Relaxed structures: PbTiO2S

In PbTiO2S, every Pb atom was replaced by Cd or Sn. Each began in the structure of PbTiO2S, and the atoms and the lattice relaxed within its symmetry.

CdTiO2S (P4/mmm), held on the lattice of PbTiO2S, relaxed in PBE (Quantum ESPRESSO):
{"group": "P4/mmm", "cell": {"a": 3.967, "c": 4.99}, "sites": [["Cd", "1d", 0.5, 0.5, 0.5], ["O", "2f", 0, 0.5, 0], ["S", "1b", 0, 0, 0.5], ["Ti", "1a", 0, 0, 0]]}
